Relaxed structures: Ga4PAs2Sb

In Ga4PAs2Sb, every As atom was replaced by N or Bi. Each began in the structure of Ga4PAs2Sb, and the atoms and the lattice relaxed within its symmetry.

Ga4PAs2Sb (R3m), relaxed in r2SCAN+SOC (our DFT code):
{"group": "R3m", "cell": {"a": 4.052, "c": 39.791}, "sites": [["As", "3a", 0, 0, 0.2489], ["As", "3a", 0, 0, 0.9975], ["Ga", "3a", 0, 0, 0.1871], ["Ga", "3a", 0, 0, 0.4433], ["Ga", "3a", 0, 0, 0.6843], ["Ga", "3a", 0, 0, 0.9357], ["P", "3a", 0, 0, 0.5024], ["Sb", "3a", 0, 0, 0.7507]]}

Ga4PAs2Sb (R3m), relaxed in LDA (CP2K):
{"group": "R3m", "cell": {"a": 4.015, "c": 39.417}, "sites": [["As", "3a", 0, 0, 0.0025], ["As", "3a", 0, 0, 0.7511], ["Ga", "3a", 0, 0, 0.0643], ["Ga", "3a", 0, 0, 0.3156], ["Ga", "3a", 0, 0, 0.5567], ["Ga", "3a", 0, 0, 0.813], ["P", "3a", 0, 0, 0.4975], ["Sb", "3a", 0, 0, 0.2492]]}

Ga4PN2Sb (R3m), unstable to distortion according to a learned potential, relaxed in r2SCAN (our DFT code):
{"group": "R3m", "cell": {"a": 3.265, "c": 45.635}, "sites": [["Ga", "3a", 0, 0, 0.0628], ["Ga", "3a", 0, 0, 0.3391], ["Ga", "3a", 0, 0, 0.5377], ["Ga", "3a", 0, 0, 0.7857], ["N", "3a", 0, 0, 0.0206], ["N", "3a", 0, 0, 0.7435], ["P", "3a", 0, 0, 0.4803], ["Sb", "3a", 0, 0, 0.2804]]}

Ga4PN2Sb (R3m), unstable to distortion according to a learned potential, relaxed in PBEsol (our DFT code):
{"group": "R3m", "cell": {"a": 3.241, "c": 44.652}, "sites": [["Ga", "3a", 0, 0, 0.0622], ["Ga", "3a", 0, 0, 0.3371], ["Ga", "3a", 0, 0, 0.5421], ["Ga", "3a", 0, 0, 0.7865], ["N", "3a", 0, 0, 0.019], ["N", "3a", 0, 0, 0.7433], ["P", "3a", 0, 0, 0.4828], ["Sb", "3a", 0, 0, 0.2771]]}

Ga4PN2Sb (R3m), unstable to distortion according to a learned potential, relaxed in HSE06 (our DFT code):
{"group": "R3m", "cell": {"a": 3.257, "c": 45.149}, "sites": [["Ga", "3a", 0, 0, 0.0624], ["Ga", "3a", 0, 0, 0.3381], ["Ga", "3a", 0, 0, 0.5408], ["Ga", "3a", 0, 0, 0.7859], ["N", "3a", 0, 0, 0.0197], ["N", "3a", 0, 0, 0.7432], ["P", "3a", 0, 0, 0.4814], ["Sb", "3a", 0, 0, 0.2786]]}

Ga4PBi2Sb (R3m), relaxed in PBEsol (our DFT code):
{"group": "R3m", "cell": {"a": 4.279, "c": 42.173}, "sites": [["Bi", "3a", 0, 0, 0.7549], ["Bi", "3a", 0, 0, 0.9994], ["Ga", "3a", 0, 0, 0.0638], ["Ga", "3a", 0, 0, 0.3079], ["Ga", "3a", 0, 0, 0.557], ["Ga", "3a", 0, 0, 0.8203], ["P", "3a", 0, 0, 0.501], ["Sb", "3a", 0, 0, 0.2455]]}

Ga4PBi2Sb (R3m), relaxed in r2SCAN+SOC (our DFT code):
{"group": "R3m", "cell": {"a": 4.302, "c": 42.283}, "sites": [["Bi", "3a", 0, 0, 0.7547], ["Bi", "3a", 0, 0, 0.9993], ["Ga", "3a", 0, 0, 0.0639], ["Ga", "3a", 0, 0, 0.3081], ["Ga", "3a", 0, 0, 0.5572], ["Ga", "3a", 0, 0, 0.8201], ["P", "3a", 0, 0, 0.5012], ["Sb", "3a", 0, 0, 0.2456]]}

Ga4PBi2Sb (R3m), relaxed in HSE06 (our DFT code):
{"group": "R3m", "cell": {"a": 4.299, "c": 42.241}, "sites": [["Bi", "3a", 0, 0, 0.7542], ["Bi", "3a", 0, 0, 0.9993], ["Ga", "3a", 0, 0, 0.0638], ["Ga", "3a", 0, 0, 0.3086], ["Ga", "3a", 0, 0, 0.5576], ["Ga", "3a", 0, 0, 0.8193], ["P", "3a", 0, 0, 0.5014], ["Sb", "3a", 0, 0, 0.2459]]}

Ga4PBi2Sb (R3m), relaxed in LDA (CP2K):
{"group": "R3m", "cell": {"a": 4.24, "c": 41.663}, "sites": [["Bi", "3a", 0, 0, 0.0006], ["Bi", "3a", 0, 0, 0.2455], ["Ga", "3a", 0, 0, 0.1802], ["Ga", "3a", 0, 0, 0.4427], ["Ga", "3a", 0, 0, 0.6916], ["Ga", "3a", 0, 0, 0.9361], ["P", "3a", 0, 0, 0.499], ["Sb", "3a", 0, 0, 0.7543]]}
